Computed properties of Au2Cu2O3 (I41/amd)

This crystal was modelled from Ag2Cu2O3 (I41/amd) by replacing Ag by Au.

VASP relaxed the cell in r2SCAN, with PBE PAW potentials (O, Cu, Au), a 520 eV cutoff, Gaussian smearing of 0.1 eV. That geometry also served for PBEsol+U (VASP; U = 5.2 eV on Cu d). A copy was also relaxed with PBEsol (Quantum ESPRESSO).

Computing times, on virtual CPUs of a shared Intel Xeon server
Method | k-points | One run
r2SCAN (VASP) | 7×7×7 | not given
r2SCAN (GPAW) | 7×7×7 | 20 min on 8 CPUs
PBEsol (Quantum ESPRESSO) | 7×7×7 | not given
PBEsol+U (VASP) | 7×7×7 | not given
mBEEF (VASP) | 7×7×7 | not given
HSE06 (VASP) | 4×4×4 | not given
PBEsol+DMFT (w2dynamics) | 6×6×6 | not given
One run is the wall time to compute the 14-atom cell from scratch, at fixed geometry with those k-points, plus any analysis of its bands, orbitals and charges, which differs between methods. DMFT's k-points and times are for primitive cells, which can have fewer atoms, and one run covers its bands and all the iterations of its loop.

r2SCAN tends to overstate a metal's moments. The density of states is a broadened average over interpolated bands, and can be 20% or more from the value at the Fermi level itself. The spins were started parallel, and another order may lie lower.

The crystal is tetragonal (I41/amd). Its primitive cell in extended XYZ format, in Å:
14
Lattice="-2.9853 2.9853 5.2543 2.9853 -2.9853 5.2543 2.9853 2.9853 -5.2543" pbc="T T T"
O 0 0 0
O 0 2.985 2.627
O 0 0 7.94
O 0 2.985 5.196
O 0 2.985 0.058
O 0 0 2.569
Cu 0 4.478 1.314
Cu 1.493 2.985 3.941
Cu 0 1.493 1.314
Cu -1.493 2.985 3.941
Au 2.985 1.493 1.314
Au 1.493 2.985 -1.314
Au 0 1.493 6.568
Au 1.493 0 3.941

Method | Formation energy (eV/atom) | Spin moment per atom (μB) | Volume per atom (Å³) | Density of states within 0.4 eV of E_F (states/eV per atom)
r2SCAN | −0.458 | 0.28 | 13.38 | 0.21
PBEsol | n/a | 0.09 | n/a | 0.46
PBEsol+U | n/a | 0.29 | n/a | 0.12

It has no band gap in r2SCAN, and the states at the Fermi level are mainly Cu d and Au d. Dynamical mean-field theory (PBEsol+DMFT in w2dynamics; U = 9.4 eV and J = 0.98 eV on Cu d; a static U of 8 eV on O p) describes the paramagnet at 600 K. Such results depend on U and J, and a gap is typically 0.6 eV off. The paramagnet is an insulator, whose states are 6% Cu d just below the gap and 66% just above. It has a gap of about 1.8 eV and unscreened d moments of up to 0.8 μB.

At 0 K, the machine-learned potential MACE-MPA-0 finds no imaginary vibration at the zone centre.